Relaxed structures: Ga7AlTe2Se6

A uniaxial stress strained Ga7AlTe2Se6 along [1-100]. Positive strain is tensile. Indices refer to the conventional cell of the ordered crystal (P3m1). The atoms and the rest of the lattice relaxed, so that the only stress is the imposed one.

Ga7AlTe2Se6 (P3m1), relaxed in r2SCAN+D3(BJ) (VASP):
{"group": "P3m1", "cell": {"a": 3.836, "c": 32.555}, "sites": [["Al", "1a", 0, 0, 0.0369], ["Ga", "1a", 0, 0, 0.4726], ["Ga", "1a", 0, 0, 0.5471], ["Ga", "1a", 0, 0, 0.9607], ["Ga", "1b", "1/3", "2/3", 0.205], ["Ga", "1b", "1/3", "2/3", 0.2794], ["Ga", "1c", "2/3", "1/3", 0.7159], ["Ga", "1c", "2/3", "1/3", 0.7907], ["Se", "1a", 0, 0, 0.1706], ["Se", "1a", 0, 0, 0.6815], ["Se", "1a", 0, 0, 0.825], ["Se", "1b", "1/3", "2/3", 0.5814], ["Se", "1c", "2/3", "1/3", 0.0701], ["Se", "1c", "2/3", "1/3", 0.9259], ["Te", "1a", 0, 0, 0.3213], ["Te", "1b", "1/3", "2/3", 0.4307]]}

Ga7AlTe2Se6 (P3m1), -2% uniaxial strain along [1-100], relaxed in r2SCAN+D3(BJ) (VASP):
{"group": "Cm", "cell": {"a": 6.511, "b": 3.857, "c": 32.681, "beta": 90.02}, "sites": [["Al", "2a", 0.4956, 0.5, 0.9635], ["Ga", "2a", 0.0022, 0, 0.5272], ["Ga", "2a", 0.004, 0, 0.4531], ["Ga", "2a", 0.1691, 0.5, 0.2091], ["Ga", "2a", 0.1693, 0.5, 0.2835], ["Ga", "2a", 0.3306, 0, 0.795], ["Ga", "2a", 0.332, 0, 0.7209], ["Ga", "2a", 0.4972, 0.5, 0.0394], ["Se", "2a", 0.0048, 0, 0.1745], ["Se", "2a", 0.005, 0, 0.3182], ["Se", "2a", 0.1596, 0.5, 0.93], ["Se", "2a", 0.1614, 0.5, 0.0743], ["Se", "2a", 0.3397, 0, 0.4185], ["Se", "2a", 0.4952, 0.5, 0.8297], ["Te", "2a", 0.339, 0, 0.5694], ["Te", "2a", 0.4953, 0.5, 0.6789]]}

Ga7AlTe2Se6 (P3m1), -2% uniaxial strain along [1-100], relaxed in rev-vdW-DF2 (Quantum ESPRESSO):
{"group": "Cm", "cell": {"a": 6.57, "b": 3.891, "c": 32.593, "beta": 90.03}, "sites": [["Al", "2a", 0.4978, 0.5, 0.0368], ["Ga", "2a", 0.0005, 0, 0.4726], ["Ga", "2a", 0.0031, 0, 0.5475], ["Ga", "2a", 0.1638, 0.5, 0.7153], ["Ga", "2a", 0.1644, 0.5, 0.7904], ["Ga", "2a", 0.3354, 0, 0.2053], ["Ga", "2a", 0.3373, 0, 0.2801], ["Ga", "2a", 0.4977, 0.5, 0.9603], ["Se", "2a", 0.0004, 0, 0.8258], ["Se", "2a", 0.1618, 0.5, 0.9245], ["Se", "2a", 0.1619, 0.5, 0.0712], ["Se", "2a", 0.3389, 0, 0.5829], ["Se", "2a", 0.4995, 0.5, 0.6799], ["Se", "2a", 0.4997, 0.5, 0.1698], ["Te", "2a", 0.0004, 0, 0.323], ["Te", "2a", 0.3374, 0, 0.4296]]}

Ga7AlTe2Se6 (P3m1), -1% uniaxial strain along [1-100], relaxed in r2SCAN+D3(BJ) (VASP):
{"group": "Cm", "cell": {"a": 6.578, "b": 3.846, "c": 32.629, "beta": 90.0}, "sites": [["Al", "2a", 0.4967, 0.5, 0.9633], ["Ga", "2a", 0.0026, 0, 0.5272], ["Ga", "2a", 0.0035, 0, 0.453], ["Ga", "2a", 0.1691, 0.5, 0.2836], ["Ga", "2a", 0.1692, 0.5, 0.2091], ["Ga", "2a", 0.3305, 0, 0.7951], ["Ga", "2a", 0.3312, 0, 0.7209], ["Ga", "2a", 0.4973, 0.5, 0.0393], ["Se", "2a", 0.0036, 0, 0.3182], ["Se", "2a", 0.0036, 0, 0.1747], ["Se", "2a", 0.162, 0.5, 0.93], ["Se", "2a", 0.1628, 0.5, 0.0742], ["Se", "2a", 0.338, 0, 0.4186], ["Se", "2a", 0.4962, 0.5, 0.8296], ["Te", "2a", 0.3375, 0, 0.5693], ["Te", "2a", 0.4963, 0.5, 0.679]]}

Ga7AlTe2Se6 (P3m1), -1% uniaxial strain along [1-100], relaxed in rev-vdW-DF2 (Quantum ESPRESSO):
{"group": "Cm", "cell": {"a": 6.637, "b": 3.88, "c": 32.546, "beta": 90.01}, "sites": [["Al", "2a", 0.4995, 0.5, 0.0369], ["Ga", "2a", 0.0007, 0, 0.5475], ["Ga", "2a", 0.1657, 0.5, 0.7152], ["Ga", "2a", 0.1661, 0.5, 0.7905], ["Ga", "2a", 0.3339, 0, 0.2051], ["Ga", "2a", 0.3347, 0, 0.2801], ["Ga", "2a", 0.4996, 0.5, 0.4726], ["Ga", "2a", 0.4998, 0.5, 0.9603], ["Se", "2a", 0.0002, 0, 0.6799], ["Se", "2a", 0.0006, 0, 0.8258], ["Se", "2a", 0.165, 0.5, 0.0711], ["Se", "2a", 0.1653, 0.5, 0.9246], ["Se", "2a", 0.3352, 0, 0.5828], ["Se", "2a", 0.4995, 0.5, 0.1698], ["Te", "2a", 0.3346, 0, 0.4297], ["Te", "2a", 0.4997, 0.5, 0.3229]]}

Ga7AlTe2Se6 (P3m1), +1% uniaxial strain along [1-100], relaxed in r2SCAN+D3(BJ) (VASP):
{"group": "Cm", "cell": {"a": 6.71, "b": 3.827, "c": 32.472, "beta": 90.02}, "sites": [["Al", "2a", 0.4973, 0.5, 0.9632], ["Ga", "2a", 0.001, 0, 0.5273], ["Ga", "2a", 0.0013, 0, 0.4527], ["Ga", "2a", 0.1684, 0.5, 0.7954], ["Ga", "2a", 0.1705, 0.5, 0.7208], ["Ga", "2a", 0.3313, 0, 0.2088], ["Ga", "2a", 0.3323, 0, 0.2837], ["Ga", "2a", 0.498, 0.5, 0.0396], ["Se", "2a", 0.0008, 0, 0.8297], ["Se", "2a", 0.1689, 0.5, 0.4185], ["Se", "2a", 0.3295, 0, 0.9302], ["Se", "2a", 0.3303, 0, 0.0743], ["Se", "2a", 0.4991, 0.5, 0.1747], ["Se", "2a", 0.4999, 0.5, 0.3181], ["Te", "2a", 0.0021, 0, 0.679], ["Te", "2a", 0.1693, 0.5, 0.5692]]}

Ga7AlTe2Se6 (P3m1), +1% uniaxial strain along [1-100], relaxed in rev-vdW-DF2 (Quantum ESPRESSO):
{"group": "Cm", "cell": {"a": 6.771, "b": 3.862, "c": 32.401, "beta": 90.01}, "sites": [["Al", "2a", 0.4995, 0.5, 0.0372], ["Ga", "2a", 0.0007, 0, 0.5477], ["Ga", "2a", 0.1672, 0.5, 0.2049], ["Ga", "2a", 0.168, 0.5, 0.2802], ["Ga", "2a", 0.3324, 0, 0.7151], ["Ga", "2a", 0.3328, 0, 0.7907], ["Ga", "2a", 0.4996, 0.5, 0.4724], ["Ga", "2a", 0.4997, 0.5, 0.9602], ["Se", "2a", 0.0001, 0, 0.68], ["Se", "2a", 0.0005, 0, 0.8257], ["Se", "2a", 0.1684, 0.5, 0.5827], ["Se", "2a", 0.3318, 0, 0.0711], ["Se", "2a", 0.332, 0, 0.9248], ["Se", "2a", 0.4996, 0.5, 0.1698], ["Te", "2a", 0.1678, 0.5, 0.4298], ["Te", "2a", 0.4998, 0.5, 0.3228]]}

Ga7AlTe2Se6 (P3m1), +2% uniaxial strain along [1-100], relaxed in r2SCAN+D3(BJ) (VASP):
{"group": "Cm", "cell": {"a": 6.777, "b": 3.82, "c": 32.405, "beta": 90.0}, "sites": [["Al", "2a", 0.4982, 0.5, 0.0369], ["Ga", "2a", 0.0003, 0, 0.4726], ["Ga", "2a", 0.0019, 0, 0.5474], ["Ga", "2a", 0.1714, 0.5, 0.2046], ["Ga", "2a", 0.1723, 0.5, 0.2794], ["Ga", "2a", 0.3285, 0, 0.7161], ["Ga", "2a", 0.329, 0, 0.7912], ["Ga", "2a", 0.4983, 0.5, 0.9604], ["Se", "2a", 0.0029, 0, 0.1704], ["Se", "2a", 0.1705, 0.5, 0.5815], ["Se", "2a", 0.3294, 0, 0.0698], ["Se", "2a", 0.3297, 0, 0.9259], ["Se", "2a", 0.4971, 0.5, 0.6819], ["Se", "2a", 0.4977, 0.5, 0.8252], ["Te", "2a", 0.0027, 0, 0.3209], ["Te", "2a", 0.17, 0.5, 0.4309]]}

Ga7AlTe2Se6 (P3m1), +2% uniaxial strain along [1-100], relaxed in rev-vdW-DF2 (Quantum ESPRESSO):
{"group": "Cm", "cell": {"a": 6.838, "b": 3.855, "c": 32.336, "beta": 90.05}, "sites": [["Al", "2a", 0.4974, 0.5, 0.0373], ["Ga", "2a", 0.0011, 0, 0.4723], ["Ga", "2a", 0.0032, 0, 0.5478], ["Ga", "2a", 0.1684, 0.5, 0.2047], ["Ga", "2a", 0.1702, 0.5, 0.2803], ["Ga", "2a", 0.3309, 0, 0.715], ["Ga", "2a", 0.3316, 0, 0.7908], ["Ga", "2a", 0.4972, 0.5, 0.9601], ["Se", "2a", 0.0003, 0, 0.8256], ["Se", "2a", 0.1718, 0.5, 0.5827], ["Se", "2a", 0.3286, 0, 0.9249], ["Se", "2a", 0.3289, 0, 0.071], ["Se", "2a", 0.4993, 0.5, 0.6801], ["Se", "2a", 0.4999, 0.5, 0.1698], ["Te", "2a", 0.0008, 0, 0.3227], ["Te", "2a", 0.1704, 0.5, 0.4298]]}

Ga7AlTe2Se6 (P3m1), +2% uniaxial strain along [1-100], other dimensions held, relaxed in r2SCAN+D3(BJ) (VASP):
{"group": "Cm", "cell": {"a": 6.777, "b": 3.836, "c": 32.566, "beta": 90.0}, "sites": [["Al", "2a", 0.0012, 0, 0.963], ["Ga", "2a", 0.0019, 0, 0.0392], ["Ga", "2a", 0.1717, 0.5, 0.7951], ["Ga", "2a", 0.1721, 0.5, 0.7206], ["Ga", "2a", 0.3287, 0, 0.2843], ["Ga", "2a", 0.3291, 0, 0.2093], ["Ga", "2a", 0.4969, 0.5, 0.5273], ["Ga", "2a", 0.4982, 0.5, 0.4528], ["Se", "2a", 0.0035, 0, 0.829], ["Se", "2a", 0.1665, 0.5, 0.419], ["Se", "2a", 0.3328, 0, 0.9303], ["Se", "2a", 0.3336, 0, 0.0735], ["Se", "2a", 0.497, 0.5, 0.3182], ["Se", "2a", 0.4975, 0.5, 0.1755], ["Te", "2a", 0.0029, 0, 0.6793], ["Te", "2a", 0.1662, 0.5, 0.5687]]}

Ga7AlTe2Se6 (P3m1), +2% uniaxial strain along [1-100], other dimensions held, relaxed in rev-vdW-DF2 (Quantum ESPRESSO):
{"group": "Cm", "cell": {"a": 6.838, "b": 3.87, "c": 32.476, "beta": 90.0}, "sites": [["Al", "2a", 0.4982, 0.5, 0.963], ["Ga", "2a", 0.0006, 0, 0.5276], ["Ga", "2a", 0.0021, 0, 0.4523], ["Ga", "2a", 0.168, 0.5, 0.795], ["Ga", "2a", 0.1693, 0.5, 0.7197], ["Ga", "2a", 0.3315, 0, 0.2848], ["Ga", "2a", 0.3319, 0, 0.2092], ["Ga", "2a", 0.4983, 0.5, 0.0399], ["Se", "2a", 0.0002, 0, 0.1747], ["Se", "2a", 0.1702, 0.5, 0.4176], ["Se", "2a", 0.3299, 0, 0.9295], ["Se", "2a", 0.3301, 0, 0.075], ["Se", "2a", 0.4997, 0.5, 0.3195], ["Se", "2a", 0.5, 0.5, 0.8298], ["Te", "2a", 0.0003, 0, 0.6775], ["Te", "2a", 0.1696, 0.5, 0.5699]]}
